Relaxed structures: GaBNP

In GaBNP, one B atom in 8 was replaced by Al, Si or Ge. All runs used one cell of 32 atoms, in which the atoms and the lattice relaxed.

GaBNP (Pmc21), relaxed in r2SCAN+D3(BJ) (our DFT code):
{"group": "Pmc2_1", "cell": {"a": 3.218, "b": 5.661, "c": 5.13}, "sites": [["B", "2a", 0, 0.3794, 0.4734], ["Ga", "2b", 0.5, 0.2132, 0.0355], ["N", "2a", 0, 0.3882, 0.1488], ["P", "2b", 0.5, 0.1988, 0.5924]]}

GaBNP (Pmc21), relaxed in TM (VASP):
{"group": "Pmc2_1", "cell": {"a": 3.222, "b": 5.672, "c": 5.126}, "sites": [["B", "2a", 0, 0.3795, 0.4723], ["Ga", "2b", 0.5, 0.2136, 0.0365], ["N", "2a", 0, 0.3905, 0.1502], ["P", "2b", 0.5, 0.1989, 0.5911]]}

Al substituting for B in GaBNP (Pmc21), 1 in 8, relaxed in r2SCAN (our DFT code):
32
Lattice="0 5.6943 5.1813 0 -5.7395 5.232 6.5498 -0.0226 5.2066" pbc="T T T"
Al 0 2.151 2.761
N 0 -3.487 4.454
N 0 2.165 4.649
P 1.669 -1.144 4.699
Ga 1.676 1.185 5.068
B 3.273 -2.201 5.34
B 0 -2.104 5.293
B 0 3.499 5.442
N 0 -2.066 6.893
N 3.253 -2.266 7.032
N 3.297 3.451 7.006
N 0 3.498 7.074
P 1.839 -4.73 7.277
P 4.711 0.987 7.252
P 1.614 1.138 7.36
Ga 4.869 -1.292 7.632
Ga 1.648 -1.218 7.612
Ga 1.681 4.425 7.607
B 3.235 2.134 7.932
B 3.315 -3.583 7.957
B 0 2.155 7.957
N 3.273 -3.541 9.647
N 3.277 2.176 9.621
P 1.613 -1.209 9.932
P 4.881 -1.167 9.906
P 4.937 4.508 9.907
Ga 4.917 -4.54 10.214
Ga 1.633 1.177 10.189
Ga 4.874 1.162 10.275
B 3.277 -2.224 10.546
P 4.935 1.115 12.566
Ga 4.902 -1.241 12.819

Al substituting for B in GaBNP (Pmc21), 1 in 8, relaxed in PBEsol (our DFT code):
32
Lattice="0 5.6827 5.1588 0 -5.7295 5.2111 6.5353 -0.0234 5.185" pbc="T T T"
Al 0 2.145 2.748
N 0 -3.466 4.427
N 0 2.166 4.637
P 1.67 -1.141 4.684
Ga 1.675 1.184 5.041
B 3.266 -2.201 5.328
B 0 -2.098 5.262
B 0 3.491 5.43
N 0 -2.064 6.85
N 3.243 -2.275 6.995
N 3.292 3.431 6.969
N 0 3.481 7.046
P 1.848 -4.728 7.248
P 4.688 0.978 7.222
P 1.611 1.135 7.336
Ga 4.856 -1.296 7.597
Ga 1.644 -1.221 7.577
Ga 1.68 4.41 7.571
B 3.309 -3.572 7.934
B 3.227 2.134 7.908
B 0 2.153 7.93
N 3.265 -3.523 9.599
N 3.27 2.183 9.573
P 1.607 -1.21 9.9
P 4.865 -1.164 9.869
P 4.929 4.496 9.874
Ga 1.627 1.176 10.138
Ga 4.908 -4.53 10.164
Ga 4.86 1.161 10.226
B 3.269 -2.225 10.513
P 4.925 1.111 12.521
Ga 4.892 -1.245 12.762

Al substituting for B in GaBNP (Pmc21), 1 in 8, relaxed in r2SCAN+D3(BJ) (our DFT code):
32
Lattice="0 5.6731 5.1647 0 -5.718 5.215 6.5238 -0.0224 5.1898" pbc="T T T"
Al 0 2.142 2.752
N 0 -3.473 4.439
N 0 2.157 4.634
P 1.663 -1.138 4.684
Ga 1.669 1.18 5.051
B 3.26 -2.191 5.325
B 0 -2.094 5.275
B 0 3.488 5.425
N 0 -2.058 6.871
N 3.239 -2.257 7.008
N 3.284 3.438 6.983
N 0 3.485 7.052
P 4.691 0.981 7.227
P 1.833 -4.715 7.253
P 1.608 1.132 7.336
Ga 4.85 -1.287 7.608
Ga 1.642 -1.213 7.588
Ga 1.674 4.409 7.582
B 3.302 -3.571 7.933
B 0 2.145 7.932
B 3.222 2.125 7.908
N 3.26 -3.527 9.615
N 3.264 2.169 9.59
P 1.606 -1.203 9.9
P 4.861 -1.16 9.873
P 4.918 4.493 9.875
Ga 4.898 -4.524 10.181
Ga 1.626 1.172 10.155
Ga 4.854 1.158 10.241
B 3.264 -2.214 10.514
P 4.916 1.11 12.525
Ga 4.882 -1.235 12.778

Si substituting for B in GaBNP (Pmc21), 1 in 8, relaxed in r2SCAN (our DFT code):
32
Lattice="0 5.8026 5.1135 0 -5.8206 5.1332 6.5454 -0.009 5.1233" pbc="T T T"
Si 0 2.169 2.689
N 0 -3.52 4.376
N 0 2.237 4.477
P 1.655 -1.168 4.659
Ga 1.688 1.205 4.962
B 0 -2.18 5.21
B 3.276 -2.238 5.257
B 0 3.58 5.312
N 3.267 -2.286 6.93
N 0 -2.179 6.856
N 0 3.547 6.945
N 3.279 3.526 6.92
P 1.792 -4.744 7.184
P 4.753 1.068 7.174
P 1.62 1.183 7.254
Ga 4.892 -1.29 7.494
Ga 1.669 -1.208 7.483
Ga 1.654 4.522 7.484
B 3.306 -3.579 7.834
B 0 2.233 7.823
B 3.24 2.233 7.824
N 3.272 -3.551 9.493
N 3.273 2.261 9.483
P 1.623 -1.207 9.795
P 4.89 -1.177 9.782
P 4.922 4.605 9.785
Ga 4.917 -4.596 9.999
Ga 1.628 1.216 9.989
Ga 4.857 1.196 10.085
B 3.27 -2.247 10.381
P 4.925 1.174 12.377
Ga 4.877 -1.217 12.606

Si substituting for B in GaBNP (Pmc21), 1 in 8, relaxed in PBEsol (our DFT code):
32
Lattice="0 5.7897 5.0953 0 -5.8107 5.1183 6.5272 -0.0105 5.1068" pbc="T T T"
Si 0 2.163 2.677
N 0 -3.505 4.355
N 0 2.237 4.469
P 1.654 -1.167 4.648
Ga 1.686 1.201 4.938
B 0 -2.175 5.192
B 3.266 -2.237 5.248
B 0 3.567 5.302
N 0 -2.174 6.819
N 3.256 -2.292 6.901
N 0 3.531 6.921
N 3.271 3.509 6.89
P 1.8 -4.741 7.165
P 4.727 1.059 7.154
P 1.615 1.18 7.234
Ga 4.877 -1.292 7.467
Ga 1.664 -1.208 7.456
Ga 1.65 4.508 7.456
B 3.298 -3.57 7.816
B 0 2.229 7.804
B 3.229 2.231 7.805
N 3.263 2.263 9.446
N 3.264 -3.537 9.457
P 1.617 -1.209 9.77
P 4.873 -1.178 9.755
P 4.91 4.591 9.759
Ga 4.905 -4.59 9.964
Ga 1.622 1.21 9.953
Ga 4.841 1.191 10.045
B 3.261 -2.247 10.355
P 4.912 1.17 12.341
Ga 4.863 -1.218 12.563

Si substituting for B in GaBNP (Pmc21), 1 in 8, relaxed in r2SCAN+D3(BJ) (our DFT code):
32
Lattice="0 5.7799 5.0977 0 -5.798 5.1174 6.5178 -0.009 5.1075" pbc="T T T"
Si 0 2.158 2.68
N 0 -3.508 4.363
N 0 2.227 4.464
P 1.649 -1.162 4.644
Ga 1.681 1.199 4.946
B 0 -2.17 5.194
B 3.262 -2.227 5.242
B 0 3.568 5.296
N 0 -2.169 6.835
N 3.252 -2.276 6.908
N 0 3.534 6.925
N 3.266 3.513 6.898
P 1.787 -4.728 7.16
P 4.731 1.061 7.151
P 1.613 1.177 7.231
Ga 4.871 -1.283 7.471
Ga 1.661 -1.201 7.46
Ga 1.647 4.506 7.461
B 3.292 -3.566 7.811
B 0 2.222 7.8
B 3.226 2.223 7.801
N 3.258 -3.538 9.463
N 3.26 2.251 9.453
P 1.616 -1.201 9.764
P 4.869 -1.171 9.751
P 4.902 4.588 9.754
Ga 4.896 -4.581 9.968
Ga 1.621 1.208 9.958
Ga 4.837 1.19 10.053
B 3.256 -2.236 10.35
P 4.905 1.168 12.339
Ga 4.856 -1.21 12.567

Ge substituting for B in GaBNP (Pmc21), 1 in 8, relaxed in r2SCAN (our DFT code):
32
Lattice="0 5.8003 5.1276 0 -5.8382 5.1692 6.5608 -0.0189 5.1484" pbc="T T T"
Ge 0 2.121 2.668
N 0 -3.518 4.406
N 0 2.188 4.584
P 1.671 -1.169 4.668
Ga 1.701 1.194 5.014
B 0 -2.162 5.218
B 3.285 -2.25 5.284
B 0 3.556 5.353
N 0 -2.113 6.845
N 3.295 3.518 6.944
N 3.266 -2.301 6.965
N 0 3.547 6.987
P 1.863 -4.79 7.195
P 4.698 1.03 7.174
P 1.623 1.176 7.308
Ga 4.891 -1.311 7.53
Ga 1.67 -1.219 7.528
Ga 1.669 4.508 7.51
B 3.317 -3.594 7.881
B 0 2.232 7.864
B 3.244 2.225 7.861
N 3.273 -3.572 9.544
N 3.288 2.247 9.524
P 1.617 -1.242 9.846
P 4.89 -1.188 9.817
P 4.944 4.577 9.826
Ga 4.928 -4.622 10.037
Ga 1.633 1.198 10.016
Ga 4.859 1.175 10.163
B 3.276 -2.269 10.432
P 4.938 1.157 12.456
Ga 4.891 -1.238 12.676

Ge substituting for B in GaBNP (Pmc21), 1 in 8, relaxed in PBEsol (our DFT code):
32
Lattice="0 5.7893 5.1075 0 -5.8294 5.1515 6.5428 -0.02 5.1295" pbc="T T T"
Ge 0 2.114 2.652
N 0 -3.503 4.383
N 0 2.186 4.571
P 1.67 -1.169 4.656
Ga 1.7 1.19 4.987
B 0 -2.156 5.197
B 3.274 -2.25 5.274
B 0 3.544 5.34
N 0 -2.108 6.808
N 3.255 -2.308 6.933
N 3.288 3.501 6.911
N 0 3.531 6.96
P 1.876 -4.789 7.172
P 4.667 1.02 7.151
P 1.618 1.175 7.283
Ga 4.877 -1.313 7.5
Ga 1.666 -1.217 7.498
Ga 1.666 4.496 7.478
B 0 2.229 7.842
B 3.232 2.226 7.839
B 3.31 -3.583 7.861
N 3.265 -3.557 9.504
N 3.278 2.252 9.482
P 1.611 -1.244 9.818
P 4.873 -1.189 9.786
P 4.932 4.565 9.796
Ga 4.916 -4.617 9.998
Ga 1.627 1.193 9.976
Ga 4.843 1.17 10.116
B 3.268 -2.27 10.404
P 4.924 1.155 12.413
Ga 4.877 -1.237 12.627

Ge substituting for B in GaBNP (Pmc21), 1 in 8, relaxed in r2SCAN+D3(BJ) (our DFT code):
32
Lattice="0 5.7775 5.1115 0 -5.8152 5.1528 6.5336 -0.0188 5.1322" pbc="T T T"
Ge 0 2.111 2.659
N 0 -3.504 4.392
N 0 2.178 4.569
P 1.664 -1.162 4.653
Ga 1.695 1.187 4.998
B 0 -2.15 5.202
B 3.271 -2.239 5.269
B 0 3.544 5.336
N 0 -2.103 6.824
N 3.252 -2.292 6.943
N 3.282 3.505 6.922
N 0 3.534 6.966
P 1.858 -4.773 7.171
P 4.676 1.023 7.15
P 1.616 1.17 7.284
Ga 4.871 -1.304 7.506
Ga 1.663 -1.212 7.504
Ga 1.662 4.492 7.486
B 0 2.221 7.841
B 3.23 2.215 7.838
B 3.303 -3.581 7.858
N 3.259 -3.559 9.514
N 3.275 2.238 9.493
P 1.61 -1.235 9.815
P 4.869 -1.181 9.785
P 4.924 4.561 9.794
Ga 4.908 -4.606 10.005
Ga 1.626 1.19 9.984
Ga 4.839 1.168 10.13
B 3.263 -2.258 10.401
P 4.918 1.151 12.416
Ga 4.871 -1.231 12.636
